Relaxed structures: AgTaO3

In AgTaO3, every Ta atom was replaced by P, V or Nb. Each began in the structure of AgTaO3, and the atoms and the lattice relaxed within its symmetry.

AgTaO3 (Fd-3m), unstable to distortion according to a learned potential, relaxed in r2SCAN+D3(BJ):
{"group": "Fd-3m", "origin": 2, "cell": {"a": 10.386}, "sites": [["Ag", "16d", 0, 0, 0.5], ["O", "48f", 0.0686, 0.375, 0.375], ["Ta", "16c", 0, 0, 0]]}

AgPO3 (Fd-3m), unstable to distortion according to a learned potential, relaxed in r2SCAN:
{"group": "Fd-3m", "origin": 2, "cell": {"a": 9.18}, "sites": [["Ag", "16c", 0, 0, 0], ["O", "48f", 0.065, 0.375, 0.875], ["P", "16d", 0, 0, 0.5]]}

AgPO3 (Fd-3m), unstable to distortion according to a learned potential, relaxed in r2SCAN+D3(BJ):
{"group": "Fd-3m", "origin": 2, "cell": {"a": 9.151}, "sites": [["Ag", "16c", 0, 0, 0], ["O", "48f", 0.065, 0.375, 0.875], ["P", "16d", 0, 0, 0.5]]}

AgVO3 (Fd-3m), unstable to distortion according to a learned potential, relaxed in r2SCAN:
{"group": "Fd-3m", "origin": 2, "cell": {"a": 9.862}, "sites": [["Ag", "16d", 0, 0, 0.5], ["O", "48f", 0.0645, 0.375, 0.375], ["V", "16c", 0, 0, 0]]}

AgVO3 (Fd-3m), unstable to distortion according to a learned potential, relaxed in r2SCAN+D3(BJ):
{"group": "Fd-3m", "origin": 2, "cell": {"a": 9.829}, "sites": [["Ag", "16c", 0, 0, 0], ["O", "48f", 0.065, 0.375, 0.875], ["V", "16d", 0, 0, 0.5]]}

AgNbO3 (Fd-3m), unstable to distortion according to a learned potential, relaxed in r2SCAN:
{"group": "Fd-3m", "origin": 2, "cell": {"a": 10.416}, "sites": [["Ag", "16c", 0, 0, 0], ["Nb", "16d", 0, 0, 0.5], ["O", "48f", 0.0684, 0.375, 0.875]]}

AgNbO3 (Fd-3m), unstable to distortion according to a learned potential, relaxed in r2SCAN+D3(BJ):
{"group": "Fd-3m", "origin": 2, "cell": {"a": 10.382}, "sites": [["Ag", "16c", 0, 0, 0], ["Nb", "16d", 0, 0, 0.5], ["O", "48f", 0.0691, 0.375, 0.875]]}

AgVO3 (Fd-3m), held on the lattice of AgTaO3, relaxed in r2SCAN:
{"group": "Fd-3m", "origin": 2, "cell": {"a": 10.418}, "sites": [["Ag", "16c", 0, 0, 0], ["O", "48f", 0.0575, 0.375, 0.875], ["V", "16d", 0, 0, 0.5]]}

AgVO3 (Fd-3m), held on the lattice of AgTaO3, relaxed in PBE:
{"group": "Fd-3m", "origin": 2, "cell": {"a": 10.528}, "sites": [["Ag", "16c", 0, 0, 0], ["O", "48f", 0.0565, 0.375, 0.875], ["V", "16d", 0, 0, 0.5]]}

AgVO3 (Fd-3m), held on the lattice of AgTaO3, relaxed in r2SCAN+D3(BJ):
{"group": "Fd-3m", "origin": 2, "cell": {"a": 10.386}, "sites": [["Ag", "16c", 0, 0, 0], ["O", "48f", 0.0578, 0.375, 0.875], ["V", "16d", 0, 0, 0.5]]}
